Tetragonal HfPtAu2 from first principles

This crystal was built from HfPtPd2 (P4/mmm) by replacing Pd by Au.

Method
Our DFT code relaxed the cell in r2SCAN, with our DFT code's soft PAW datasets, plane waves to 500 eV, Gaussian smearing of 0.1 eV. A copy was also relaxed with the hybrid HSE06 (our DFT code), PBEsol (our DFT code) and the machine-learned potential SevenNet-0.

Computing times, on virtual CPUs of a shared AMD EPYC server
Method | k-points | One run
r2SCAN (our DFT code) | 10×10×10 | 50 s on 1 CPU
r2SCAN (GPAW) | 10×10×10 | not given
PBEsol (our DFT code) | 10×10×10 | 22 s on 1 CPU
MS2 (GPAW) | 10×10×10 | not given
HSE06 (our DFT code) | 8×8×8 | 54 s on 4 CPUs
HSE12s (our DFT code) | 8×8×8 | 48 s on 4 CPUs
SevenNet-0 | n/a | under 1 s on 1 CPU
One run is the wall time to compute the 4-atom cell from scratch, at fixed geometry with those k-points, plus any analysis of its bands, orbitals and charges, which differs between methods.

A machine-learned potential finds that this structure, once disturbed, distorts and gains at least 105 meV per atom. HSE06 tends to make a metal's bands too wide and its moments too large, so a GGA is often nearer to measurement. The density of states is a broadened average over interpolated bands, and can be 20% or more from the value at the Fermi level itself.

Structure
The crystal is tetragonal (P4/mmm). Its primitive cell in extended XYZ format, in Å:
4
Lattice="3.9907 0 0 0 3.9907 0 0 0 4.4445" pbc="T T T"
Au 0 1.995 2.222
Au 1.995 0 2.222
Hf 0 0 0
Pt 1.995 1.995 0

Stability
At 0 K, r2SCAN finds no imaginary vibration at the zone centre, though local-orbital vdW-DF2 in the program SIESTA finds almost no stiffness against one strain.

Properties
Formation energy (eV/atom): r2SCAN gives −0.422, HSE06 gives −0.424, PBEsol gives −0.419, SevenNet-0 gives −0.660
Volume per atom (Å³): r2SCAN gives 17.70, HSE06 gives 17.76, PBEsol gives 17.31, SevenNet-0 gives 17.56
Bulk modulus (GPa): HSE06 gives 173, SevenNet-0 gives 189
Density of states at E_F (states/eV per atom): r2SCAN gives 0.88, HSE06 gives 0.68, PBEsol gives 0.97
Shear modulus (GPa): HSE06 gives 6, SevenNet-0 gives 30
Debye temperature from elasticity (K): HSE06 gives 74, SevenNet-0 gives 168

It has no band gap in r2SCAN. It has none in HSE06 or HSE12s either. Local-orbital vdW-DF2 in the program SIESTA disagrees on the volume per atom, giving 20.06 Å³.